Relaxed structures: Sc2Ni2BiSb

The amount of Se in Sc2Ni2BiSb was varied, by putting it in place of one Sb atom in cells of 42 and 24 atoms. In each cell the atoms and the lattice relaxed.

Se substituting for Sb in Sc2Ni2BiSb (R3m), 14.3% Se, relaxed in r2SCAN (VASP):
{"group": "R3", "cell": {"a": 11.467, "c": 21.282}, "sites": [["Bi", "3a", 0, 0, 0.2853], ["Bi", "9b", 0.0474, 0.237, 0.9524], ["Bi", "9b", 0.1425, 0.7144, 0.2859], ["Ni", "3a", 0, 0, 0.1585], ["Ni", "3a", 0, 0, 0.6655], ["Ni", "9b", 0.0473, 0.2386, 0.3298], ["Ni", "9b", 0.0474, 0.2366, 0.8249], ["Ni", "9b", 0.1429, 0.7149, 0.6631], ["Ni", "9b", 0.1431, 0.7143, 0.1588], ["Sb", "9b", 0.0482, 0.2379, 0.452], ["Sb", "9b", 0.1419, 0.7136, 0.7854], ["Sc", "3a", 0, 0, 0.0372], ["Sc", "3a", 0, 0, 0.5355], ["Sc", "9b", 0.046, 0.2385, 0.2007], ["Sc", "9b", 0.0475, 0.237, 0.7041], ["Sc", "9b", 0.143, 0.7144, 0.0369], ["Sc", "9b", 0.1439, 0.7142, 0.5337], ["Se", "3a", 0, 0, 0.7848]]}

Se substituting for Sb in Sc2Ni2BiSb (R3m), 14.3% Se, relaxed in PBEsol (VASP):
{"group": "R3", "cell": {"a": 11.373, "c": 21.116}, "sites": [["Bi", "3a", 0, 0, 0.7147], ["Bi", "9b", 0.0477, 0.8092, 0.3809], ["Bi", "9b", 0.1436, 0.4295, 0.7143], ["Ni", "3a", 0, 0, 0.3338], ["Ni", "3a", 0, 0, 0.8414], ["Ni", "9b", 0.0477, 0.8098, 0.5078], ["Ni", "9b", 0.0482, 0.8096, 0.0036], ["Ni", "9b", 0.1421, 0.4281, 0.337], ["Ni", "9b", 0.1457, 0.432, 0.842], ["Sb", "9b", 0.047, 0.8086, 0.8812], ["Sb", "9b", 0.1436, 0.4287, 0.2146], ["Sc", "3a", 0, 0, 0.4644], ["Sc", "3a", 0, 0, 0.9628], ["Sc", "9b", 0.0474, 0.8108, 0.133], ["Sc", "9b", 0.0477, 0.8097, 0.6297], ["Sc", "9b", 0.1405, 0.4281, 0.466], ["Sc", "9b", 0.144, 0.4298, 0.9625], ["Se", "3a", 0, 0, 0.215]]}

Se substituting for Sb in Sc2Ni2BiSb (R3m), 25% Se, relaxed in r2SCAN (VASP):
{"group": "R3m", "cell": {"a": 8.66, "c": 21.233}, "sites": [["Bi", "3a", 0, 0, 0.4996], ["Bi", "9b", 0.1672, 0.3344, 0.8337], ["Ni", "3a", 0, 0, 0.3731], ["Ni", "3a", 0, 0, 0.8789], ["Ni", "9b", 0.0013, 0.5007, 0.3729], ["Ni", "9b", 0.1672, 0.3344, 0.2107], ["Sb", "9b", 0.0018, 0.5009, 0.9996], ["Sc", "3a", 0, 0, 0.2512], ["Sc", "3a", 0, 0, 0.7484], ["Sc", "9b", 0.0017, 0.5009, 0.748], ["Sc", "9b", 0.167, 0.3339, 0.5851], ["Se", "3a", 0, 0, 0.9988]]}

Se substituting for Sb in Sc2Ni2BiSb (R3m), 25% Se, relaxed in PBEsol (VASP):
{"group": "R3m", "cell": {"a": 8.588, "c": 21.071}, "sites": [["Bi", "3a", 0, 0, 0.0004], ["Bi", "9b", 0.0007, 0.5004, 0.9998], ["Ni", "3a", 0, 0, 0.1268], ["Ni", "3a", 0, 0, 0.6204], ["Ni", "9b", 0.001, 0.5005, 0.6227], ["Ni", "9b", 0.0015, 0.5008, 0.1273], ["Sb", "9b", 0.1674, 0.3349, 0.8337], ["Sc", "3a", 0, 0, 0.2488], ["Sc", "3a", 0, 0, 0.7516], ["Sc", "9b", 0.0009, 0.5005, 0.2482], ["Sc", "9b", 0.1676, 0.3353, 0.0853], ["Se", "3a", 0, 0, 0.5008]]}
